Relaxed structures: Zr3Cu4Si2

In Zr3Cu4Si2, one Si atom in 6 was replaced by Al, As or In. All runs used one cell of 27 atoms, in which the atoms and the lattice relaxed.

Zr3Cu4Si2 (P31m), relaxed in PBE (VASP):
{"group": "P31m", "cell": {"a": 6.39, "c": 3.99}, "sites": [["Cu", "1a", 0, 0, 0.5], ["Cu", "3c", 0, 0.2473, 0.0001], ["Si", "2b", "1/3", "2/3", 0.9999], ["Zr", "3c", 0, 0.5884, 0.4999]]}

Al substituting for Si in Zr3Cu4Si2 (P31m), 1 in 6, relaxed in PBE (VASP):
{"group": "R3", "cell": {"a": 11.09, "c": 12.027}, "sites": [["Al", "3a", 0, 0, 0.0001], ["Cu", "9b", 0.001, 0.3342, 0.1667], ["Cu", "9b", 0.1619, 0.4127, 0.6665], ["Cu", "9b", 0.1641, 0.4151, 0.0002], ["Cu", "9b", 0.1656, 0.4155, 0.3332], ["Si", "3a", 0, 0, 0.334], ["Si", "3a", 0, 0, 0.6659], ["Si", "9b", 0.0026, 0.6667, 0.6667], ["Zr", "9b", 0.0587, 0.8625, 0.4997], ["Zr", "9b", 0.0597, 0.8619, 0.1701], ["Zr", "9b", 0.0603, 0.8627, 0.8302]]}

As substituting for Si in Zr3Cu4Si2 (P31m), 1 in 6, relaxed in PBE (VASP):
{"group": "R3", "cell": {"a": 11.081, "c": 11.99}, "sites": [["As", "3a", 0, 0, 0.9998], ["Cu", "9b", 0.0004, 0.3334, 0.1666], ["Cu", "9b", 0.1608, 0.4076, 0.6665], ["Cu", "9b", 0.1648, 0.4158, 0], ["Cu", "9b", 0.1658, 0.4158, 0.3335], ["Si", "3a", 0, 0, 0.3328], ["Si", "3a", 0, 0, 0.6672], ["Si", "9b", 0.001, 0.6668, 0], ["Zr", "9b", 0.0582, 0.8626, 0.5001], ["Zr", "9b", 0.0586, 0.8615, 0.1675], ["Zr", "9b", 0.0588, 0.8613, 0.8325]]}

In substituting for Si in Zr3Cu4Si2 (P31m), 1 in 6, relaxed in PBE (VASP):
{"group": "R3", "cell": {"a": 11.136, "c": 12.116}, "sites": [["Cu", "9b", 0.0019, 0.3349, 0.4999], ["Cu", "9b", 0.1554, 0.4016, 0.9993], ["Cu", "9b", 0.1634, 0.4146, 0.3335], ["Cu", "9b", 0.1669, 0.4155, 0.6666], ["In", "3a", 0, 0, 0.3336], ["Si", "3a", 0, 0, 0.6679], ["Si", "3a", 0, 0, 0.9991], ["Si", "9b", 0.0008, 0.6709, 0.3335], ["Zr", "9b", 0.058, 0.8622, 0.8329], ["Zr", "9b", 0.0605, 0.8601, 0.5076], ["Zr", "9b", 0.0614, 0.8608, 0.1599]]}
